Monoclinic GaB3N4 from first principles

This crystal was modelled from GaN (P63mc) by replacing 75% of the Ga by B in an ordered pattern.

How was it computed?
We optimised the atoms and lattice with plane-wave r2SCAN in VASP, keeping the symmetry. We then ran the hybrid HSE06 (VASP) on the result. For comparison we relaxed it with PBEsol (VASP).

Computing times, on virtual CPUs of a shared AMD EPYC server
Method | k-points | One run
r2SCAN (VASP) | 9×9×9 | not given
PBEsol (VASP) | 9×9×9 | not given
GLLB-SC (GPAW) | 9×9×9 | 8 min on 2 CPUs
mTASK (VASP) | 9×9×9 | not given
HSE06 (VASP) | 5×5×5 | not given
RPA@r2SCAN (VASP) | n/a | not given
One run is the wall time to compute the 8-atom cell from scratch, at fixed geometry with those k-points, plus any analysis of its bands, orbitals and charges, which differs between methods. The RPA's time for a cell covers about twenty starts of its program, on the primitive cell and several k-meshes, which count as one run.

The thermal expansion is from quasi-harmonic theory to first order, for the perfect crystal. Against 74 measured crystals, r2SCAN's mean coefficient was typically 10% off, and one time in ten 30% or more. PBEsol's was no worse, at 9% and 21%. The phonons were computed in supercells, with k-meshes of their own. The learned potential's expansion is only a rough guide: typically 10% off PBEsol's, and at times a third or more.

Where are the atoms?
Monoclinic, Cm (No. 8), with a = 10.067 Å, b = 2.691 Å, c = 4.785 Å, β = 116.6°
N 2a (0.1694, 0, 0.800), 2a (0.6853, 0, 0.382), 2a (0.9567, 0, 0.288), 2a (0.4353, 0, 0.766)
B 2a (0.9984, 0, 0.659), 2a (0.5118, 0, 0.193), 2a (0.2449, 0, 0.585)
Ga 2a (0.7518, 0, 0.081)

What does the calculation predict?
Property | r2SCAN | HSE06 | PBEsol
Band gap (eV) | 4.77 | 5.60 | 4.10
Formation energy (eV/atom) | −0.843 | n/a | −0.869
Volume per atom (Å³) | 7.24 | n/a | 7.18
Mean linear thermal expansion coefficient at 300 K (10⁻⁶/K) | 3.76 | n/a | 3.17

In r2SCAN the gap is indirect; the valence edge is mainly N p; the conduction edge is mainly B p, Ga p and N p.

What is known of its stability?
At 0 K, r2SCAN finds no imaginary vibration at the zone centre. Its r2SCAN energy of mixing from GaN and BN in the P63mc structure is +332 meV/atom. The RPA's numerical error is about 5 meV per atom in a crystal with a clear gap and 15 in one without, or at times three times that, so it doesn't resolve smaller differences. In RPA@r2SCAN (VASP), at the r2SCAN geometry, this crystal's formation energy from the elements is −0.787 eV/atom, and its energy of mixing from GaN and BN in the P63mc structure is 337.8 meV/atom.